Relaxed structures: Ge4SiC

Hydrostatic pressure was applied to Ge4SiC. The atoms and the lattice relaxed at each pressure.

Ge4SiC (P3m1), relaxed in r2SCAN (VASP):
{"group": "P3m1", "cell": {"a": 3.723, "c": 9.256}, "sites": [["C", "1a", 0, 0, 0], ["Ge", "1a", 0, 0, 0.217], ["Ge", "1b", "1/3", "2/3", 0.3214], ["Ge", "1b", "1/3", "2/3", 0.5827], ["Ge", "1c", "2/3", "1/3", 0.6859], ["Si", "1c", "2/3", "1/3", 0.9431]]}

Ge4SiC (P3m1), relaxed in PBEsol (VASP):
{"group": "P3m1", "cell": {"a": 3.704, "c": 9.27}, "sites": [["C", "1a", 0, 0, 0.9989], ["Ge", "1a", 0, 0, 0.2148], ["Ge", "1b", "1/3", "2/3", 0.3218], ["Ge", "1b", "1/3", "2/3", 0.5821], ["Ge", "1c", "2/3", "1/3", 0.6877], ["Si", "1c", "2/3", "1/3", 0.9447]]}

Ge4SiC (P3m1), relaxed in GAM (VASP):
{"group": "P3m1", "cell": {"a": 3.81, "c": 9.43}, "sites": [["C", "1a", 0, 0, 0.0013], ["Ge", "1a", 0, 0, 0.2155], ["Ge", "1b", "1/3", "2/3", 0.3201], ["Ge", "1b", "1/3", "2/3", 0.5839], ["Ge", "1c", "2/3", "1/3", 0.6866], ["Si", "1c", "2/3", "1/3", 0.9427]]}

Ge4SiC (P3m1), at 5 GPa, relaxed in r2SCAN (VASP):
{"group": "P3m1", "cell": {"a": 3.652, "c": 9.142}, "sites": [["C", "1a", 0, 0, 0.9984], ["Ge", "1a", 0, 0, 0.216], ["Ge", "1b", "1/3", "2/3", 0.3224], ["Ge", "1b", "1/3", "2/3", 0.5821], ["Ge", "1c", "2/3", "1/3", 0.6874], ["Si", "1c", "2/3", "1/3", 0.9436]]}

Ge4SiC (P3m1), at 5 GPa, relaxed in PBEsol (VASP):
{"group": "P3m1", "cell": {"a": 3.626, "c": 9.166}, "sites": [["C", "1a", 0, 0, 0.997], ["Ge", "1a", 0, 0, 0.2134], ["Ge", "1b", "1/3", "2/3", 0.323], ["Ge", "1b", "1/3", "2/3", 0.5813], ["Ge", "1c", "2/3", "1/3", 0.6898], ["Si", "1c", "2/3", "1/3", 0.9454]]}

Ge4SiC (P3m1), at 5 GPa, relaxed in GAM (VASP):
{"group": "P3m1", "cell": {"a": 3.721, "c": 9.281}, "sites": [["C", "1a", 0, 0, 0.999], ["Ge", "1a", 0, 0, 0.2141], ["Ge", "1b", "1/3", "2/3", 0.3213], ["Ge", "1b", "1/3", "2/3", 0.5835], ["Ge", "1c", "2/3", "1/3", 0.6886], ["Si", "1c", "2/3", "1/3", 0.9436]]}

Ge4SiC (P3m1), at 10 GPa, relaxed in r2SCAN (VASP):
{"group": "P3m1", "cell": {"a": 3.588, "c": 9.063}, "sites": [["C", "1a", 0, 0, 0.997], ["Ge", "1a", 0, 0, 0.215], ["Ge", "1b", "1/3", "2/3", 0.3234], ["Ge", "1b", "1/3", "2/3", 0.5814], ["Ge", "1c", "2/3", "1/3", 0.6891], ["Si", "1c", "2/3", "1/3", 0.9441]]}

Ge4SiC (P3m1), at 10 GPa, relaxed in PBEsol (VASP):
{"group": "P3m1", "cell": {"a": 3.555, "c": 9.105}, "sites": [["C", "1a", 0, 0, 0.9954], ["Ge", "1a", 0, 0, 0.2115], ["Ge", "1b", "1/3", "2/3", 0.3244], ["Ge", "1b", "1/3", "2/3", 0.5802], ["Ge", "1c", "2/3", "1/3", 0.6923], ["Si", "1c", "2/3", "1/3", 0.9462]]}

Ge4SiC (P3m1), at 10 GPa, relaxed in GAM (VASP):
{"group": "P3m1", "cell": {"a": 3.649, "c": 9.175}, "sites": [["C", "1a", 0, 0, 0.9974], ["Ge", "1a", 0, 0, 0.2128], ["Ge", "1b", "1/3", "2/3", 0.3222], ["Ge", "1b", "1/3", "2/3", 0.5828], ["Ge", "1c", "2/3", "1/3", 0.6904], ["Si", "1c", "2/3", "1/3", 0.9444]]}

Ge4SiC (P3m1), at 15 GPa, relaxed in r2SCAN (VASP):
{"group": "P3m1", "cell": {"a": 3.534, "c": 9.0}, "sites": [["C", "1a", 0, 0, 0.9958], ["Ge", "1a", 0, 0, 0.2137], ["Ge", "1b", "1/3", "2/3", 0.3244], ["Ge", "1b", "1/3", "2/3", 0.5807], ["Ge", "1c", "2/3", "1/3", 0.6907], ["Si", "1c", "2/3", "1/3", 0.9447]]}

Ge4SiC (P3m1), at 15 GPa, relaxed in PBEsol (VASP):
{"group": "P3m1", "cell": {"a": 3.441, "c": 9.227}, "sites": [["C", "1a", 0, 0, 0.9939], ["Ge", "1a", 0, 0, 0.2059], ["Ge", "1b", "1/3", "2/3", 0.3278], ["Ge", "1b", "1/3", "2/3", 0.5768], ["Ge", "1c", "2/3", "1/3", 0.6985], ["Si", "1c", "2/3", "1/3", 0.947]]}

Ge4SiC (P3m1), at 15 GPa, relaxed in GAM (VASP):
{"group": "P3m1", "cell": {"a": 3.587, "c": 9.095}, "sites": [["C", "1a", 0, 0, 0.9962], ["Ge", "1a", 0, 0, 0.2118], ["Ge", "1b", "1/3", "2/3", 0.3231], ["Ge", "1b", "1/3", "2/3", 0.5818], ["Ge", "1c", "2/3", "1/3", 0.6919], ["Si", "1c", "2/3", "1/3", 0.9452]]}
